Relaxed structures: Mg3V2O8

In Mg3V2O8, one V atom in 4 was replaced by Co, Cu or Pt. All runs used one cell of 26 atoms, in which the atoms and the lattice relaxed.

Co substituting for V in Mg3V2O8 (Cmce), 1 in 4, relaxed in HSE06:
26
Lattice="-6.0387 0 0 -3.0193 5.6885 -0.0067 0 0.0097 -8.2616" pbc="T T T"
O -7.406 4.372 -8.262
O -4.671 4.372 -8.262
V -6.039 4.341 -7.287
O -6.039 2.883 -6.425
O -6.039 0.028 -6.239
Mg -4.54 1.554 -6.189
Mg -1.499 1.554 -6.189
O -3.019 0.04 -6.148
O -3.019 2.858 -5.971
V -3.019 4.33 -5.123
O -7.685 4.348 -4.159
O -4.392 4.348 -4.159
O -4.687 1.346 -4.091
O -1.352 1.346 -4.091
Mg -6.039 5.675 -4.123
Co -6.039 1.379 -3.124
O -6.039 2.785 -2.235
Mg -7.551 4.138 -2.093
Mg -4.527 4.138 -2.093
O -6.039 5.646 -2.103
O -3.019 5.678 -2.075
O -3.019 2.83 -1.863
V -3.019 1.369 -0.999
Mg -6.039 0.032 -0.019
O -4.379 1.341 -0.017
O -1.659 1.341 -0.017

Co substituting for V in Mg3V2O8 (Cmce), 1 in 4, relaxed in PBEsol:
26
Lattice="-6.0433 0 0 -3.0217 5.6917 -0.0055 0 0.008 -8.2711" pbc="T T T"
V -6.043 4.35 -7.293
O -6.043 2.888 -6.415
O -6.043 0.039 -6.246
O -3.022 0.053 -6.156
Mg -4.544 1.559 -6.197
Mg -1.5 1.559 -6.197
O -3.022 2.86 -5.993
V -3.022 4.337 -5.128
O -7.676 4.344 -4.161
O -4.411 4.344 -4.161
O -4.679 1.339 -4.105
O -1.365 1.339 -4.105
Mg -6.043 5.676 -4.128
Co -6.043 1.379 -3.119
O -6.043 2.792 -2.214
Mg -7.559 4.141 -2.093
Mg -4.527 4.141 -2.093
O -6.043 5.639 -2.103
O -3.022 5.656 -2.074
O -3.022 2.825 -1.887
V -3.022 1.364 -1
Mg -6.043 0.032 -0.021
O -4.397 1.347 -0.012
O -1.646 1.347 -0.012
O -7.426 4.363 -0.003
O -4.66 4.363 -0.003

Co substituting for V in Mg3V2O8 (Cmce), 1 in 4, relaxed in r2SCAN:
26
Lattice="-6.0304 0 0 -3.0152 5.6945 -0.0069 0 0.0101 -8.261" pbc="T T T"
V -6.03 4.347 -7.285
O -6.03 2.887 -6.404
O -6.03 0.039 -6.238
Mg -4.534 1.558 -6.189
Mg -1.497 1.558 -6.189
O -3.015 0.051 -6.149
O -3.015 2.862 -5.989
V -3.015 4.336 -5.123
O -7.658 4.348 -4.154
O -4.402 4.348 -4.154
O -4.666 1.347 -4.099
O -1.364 1.347 -4.099
Mg -6.03 5.684 -4.123
Co -6.03 1.381 -3.12
O -6.03 2.791 -2.214
Mg -7.541 4.143 -2.092
Mg -4.52 4.143 -2.092
O -6.03 5.644 -2.102
O -3.015 5.667 -2.073
O -3.015 2.831 -1.886
V -3.015 1.371 -1
Mg -6.03 0.03 -0.02
O -4.389 1.348 -0.011
O -1.641 1.348 -0.011
O -7.412 4.362 -0.006
O -4.649 4.362 -0.006

Cu substituting for V in Mg3V2O8 (Cmce), 1 in 4, spin-polarized, relaxed in HSE06:
26
Lattice="-6.0782 0 0 -3.0391 5.7487 0.0066 0 -0.0096 -8.4014" pbc="T T T"
O -7.439 4.375 -8.344
O -4.718 4.375 -8.344
V -6.078 4.353 -7.372
O -6.078 2.88 -6.511
Mg -4.546 1.567 -6.379
Mg -1.532 1.567 -6.379
O -6.078 0.003 -6.347
O -3.039 0.015 -6.28
O -3.039 2.912 -6.018
V -3.039 4.401 -5.196
O -4.684 1.275 -4.319
O -1.395 1.275 -4.319
O -7.746 4.457 -4.212
O -4.411 4.457 -4.212
Mg -6.078 5.714 -4.204
Cu -6.078 1.309 -3.092
O -6.078 2.983 -2.262
O -3.039 0.009 -2.144
Mg -7.645 4.25 -2.045
Mg -4.511 4.25 -2.045
O -3.039 2.802 -1.916
O -3.039 5.569 -1.927
V -3.039 1.373 -1.017
O -4.409 1.35 -0.026
O -1.67 1.35 -0.026
Mg -3.039 5.741 0.006

Cu substituting for V in Mg3V2O8 (Cmce), 1 in 4, spin-polarized, relaxed in PBEsol:
26
Lattice="-6.0728 0 0 -3.0364 5.7134 0.0019 0 -0.0028 -8.3559" pbc="T T T"
O -7.455 4.368 -8.325
O -4.69 4.368 -8.325
V -6.073 4.346 -7.35
O -6.073 2.878 -6.471
O -6.073 0.018 -6.335
Mg -4.556 1.555 -6.298
Mg -1.517 1.555 -6.298
O -3.036 0.038 -6.232
O -3.036 2.894 -6.013
V -3.036 4.385 -5.18
O -4.673 1.272 -4.249
O -1.399 1.272 -4.249
O -7.719 4.409 -4.192
O -4.426 4.409 -4.192
Mg -6.073 5.702 -4.161
Cu -6.073 1.368 -3.101
O -6.073 2.911 -2.23
Mg -7.61 4.173 -2.069
Mg -4.536 4.173 -2.069
O -6.073 5.687 -2.113
O -3.036 5.575 -2.006
O -3.036 2.804 -1.916
V -3.036 1.362 -1.005
Mg -6.073 0.021 -0.023
O -4.417 1.349 -0.012
O -1.656 1.349 -0.012

Cu substituting for V in Mg3V2O8 (Cmce), 1 in 4, spin-polarized, relaxed in r2SCAN:
26
Lattice="-6.0586 0 0 -3.0293 5.7255 0.0068 0 -0.0099 -8.3589" pbc="T T T"
O -7.438 4.366 -8.319
O -4.68 4.366 -8.319
V -6.059 4.343 -7.343
O -6.059 2.874 -6.462
O -6.059 0.012 -6.332
Mg -4.542 1.552 -6.319
Mg -1.517 1.552 -6.319
O -3.029 0.031 -6.234
O -3.029 2.885 -6.008
V -3.029 4.38 -5.177
O -4.678 1.265 -4.257
O -1.38 1.265 -4.257
O -7.701 4.417 -4.19
O -4.416 4.417 -4.19
Mg -6.059 5.693 -4.165
Cu -6.059 1.377 -3.07
O -6.059 2.935 -2.226
Mg -7.597 4.197 -2.06
Mg -4.52 4.197 -2.06
O -6.059 5.711 -2.117
O -3.029 5.574 -1.984
O -3.029 2.807 -1.927
V -3.029 1.371 -1.012
Mg -6.059 0.015 -0.023
O -4.41 1.353 -0.016
O -1.649 1.353 -0.016

Pt substituting for V in Mg3V2O8 (Cmce), 1 in 4, spin-polarized, relaxed in HSE06:
26
Lattice="-6.0761 0 0 -3.038 5.7585 0.0461 0 -0.0673 -8.3609" pbc="T T T"
Mg -6.076 -0.034 -8.348
O -7.441 4.341 -8.269
O -4.711 4.341 -8.269
V -6.076 4.303 -7.3
O -6.076 2.821 -6.445
O -6.076 -0.037 -6.277
Mg -4.526 1.522 -6.329
Mg -1.55 1.522 -6.329
O -3.038 -0.049 -6.239
O -3.038 2.886 -6.05
V -3.038 4.315 -5.131
O -4.56 1.259 -4.261
O -1.516 1.259 -4.261
O -7.742 4.318 -4.147
O -4.411 4.318 -4.147
Mg -6.076 5.59 -4.15
Pt -6.076 1.638 -3.373
O -6.076 2.901 -2.077
O -6.076 5.733 -2.077
Mg -7.631 4.263 -2.004
Mg -4.521 4.263 -2.004
O -3.038 2.829 -1.853
O -3.038 5.607 -1.912
V -3.038 1.364 -1.003
O -4.398 1.34 -0.008
O -1.678 1.34 -0.008

Pt substituting for V in Mg3V2O8 (Cmce), 1 in 4, spin-polarized, relaxed in r2SCAN:
26
Lattice="-6.0626 0 0 -3.0313 5.758 0.0464 0 -0.0678 -8.3625" pbc="T T T"
Mg -6.063 -0.034 -8.357
O -7.44 4.337 -8.277
O -4.685 4.337 -8.277
V -6.063 4.304 -7.302
O -6.063 2.822 -6.43
O -6.063 -0.028 -6.279
Mg -4.518 1.522 -6.331
Mg -1.544 1.522 -6.331
O -3.031 -0.037 -6.239
O -3.031 2.883 -6.067
V -3.031 4.314 -5.131
O -4.54 1.258 -4.272
O -1.523 1.258 -4.272
Mg -6.063 5.585 -4.15
O -7.709 4.306 -4.139
O -4.417 4.306 -4.139
Pt -6.063 1.642 -3.361
O -6.063 5.723 -2.081
O -6.063 2.895 -2.037
Mg -7.616 4.263 -2.006
Mg -4.509 4.263 -2.006
O -3.031 2.831 -1.876
O -3.031 5.611 -1.918
V -3.031 1.363 -1.006
O -4.402 1.346 -0.003
O -1.66 1.346 -0.003
